Relaxed structures: FeNiB2

Films of FeNiB2 with (010) faces were cut to different thicknesses. Each has the bulk's composition, and bare surfaces. Indices refer to the conventional cell of the ordered crystal (P21/m). The in-plane lattice was held at the bulk's, and all atoms relaxed.

FeNiB2 (P21/m), relaxed in PBE (CP2K):
{"group": "P2_1/m", "cell": {"a": 3.952, "b": 3.001, "c": 5.35, "beta": 91.5}, "sites": [["B", "2e", 0.113, 0.75, 0.0355], ["B", "2e", 0.3789, 0.75, 0.5282], ["Fe", "2e", 0.1225, 0.25, 0.3213], ["Ni", "2e", 0.3825, 0.25, 0.8235]]}

The (010) surface of FeNiB2 (P21/m), 4.5 Å film, relaxed in PBE (CP2K) (doubtful):
12
Lattice="5.3483 0.0041 0 -0.1094 3.9524 0 0 0 16.0165" pbc="T T F"
Ni 0.864 2.386 6.55
B 0.191 0.41 6.572
B 2.837 1.547 6.576
Fe 3.537 3.525 6.629
Fe 1.696 0.502 8.008
Ni 4.361 1.496 8.008
B 2.346 2.531 8.008
B 5.06 3.418 8.008
B 0.191 0.41 9.444
B 2.837 1.547 9.44
Fe 3.537 3.525 9.388
Ni 0.864 2.386 9.467

The (010) surface of FeNiB2 (P21/m), 6.0 Å film, relaxed in PBE (CP2K) (doubtful):
16
Lattice="5.3483 0.0041 0 -0.1094 3.9524 0 0 0 17.5247" pbc="T T F"
B 0.193 0.427 6.575
B 2.863 1.53 6.566
Ni 0.858 2.392 6.569
Fe 3.552 3.535 6.617
Fe 1.712 0.495 7.963
Ni 4.353 1.506 8.044
B 2.421 2.491 7.989
B 5.056 3.469 8.011
B 0.183 0.487 9.513
B 2.818 1.466 9.536
Ni 0.885 2.451 9.481
Fe 3.527 3.461 9.562
Fe 1.687 0.421 10.908
Ni 4.38 1.565 10.956
B 2.376 2.426 10.959
B 5.046 3.53 10.95

The (010) surface of FeNiB2 (P21/m), 7.5 Å film, relaxed in PBE (CP2K) (doubtful):
20
Lattice="5.3483 0.0041 0 -0.1094 3.9524 0 0 0 19.0329" pbc="T T F"
B 0.179 0.423 6.578
B 2.872 1.532 6.578
Ni 0.844 2.389 6.557
Fe 3.547 3.536 6.657
Fe 1.692 0.496 7.947
B 2.397 2.487 7.99
B 5.062 3.464 8.026
Ni 4.364 1.507 8.069
B 0.192 0.436 9.516
B 2.763 1.494 9.516
Ni 0.904 2.446 9.516
Fe 3.503 3.467 9.516
Ni 4.364 1.507 10.964
B 2.397 2.487 11.042
B 5.062 3.464 11.007
Fe 1.692 0.496 11.086
Fe 3.547 3.536 12.376
B 0.179 0.423 12.454
B 2.872 1.532 12.455
Ni 0.844 2.389 12.476

The (010) surface of FeNiB2 (P21/m), 9.0 Å film, relaxed in PBE (CP2K) (doubtful):
24
Lattice="5.3483 0.0041 0 -0.1094 3.9524 0 0 0 20.5412" pbc="T T F"
B 0.191 0.424 6.581
B 2.87 1.532 6.577
Ni 0.861 2.391 6.565
Fe 3.553 3.539 6.64
Fe 1.703 0.497 7.965
B 2.408 2.491 7.994
B 5.067 3.467 8.025
Ni 4.367 1.509 8.056
B 0.184 0.442 9.524
B 2.773 1.5 9.514
Ni 0.887 2.445 9.527
Fe 3.517 3.468 9.509
Fe 1.722 0.489 11.032
Ni 4.352 1.511 11.014
B 2.465 2.457 11.027
B 5.055 3.514 11.017
B 0.172 0.49 12.516
B 2.831 1.466 12.547
Ni 0.871 2.447 12.485
Fe 3.536 3.46 12.577
Fe 1.685 0.417 13.901
Ni 4.378 1.565 13.976
B 2.369 2.425 13.964
B 5.048 3.533 13.96
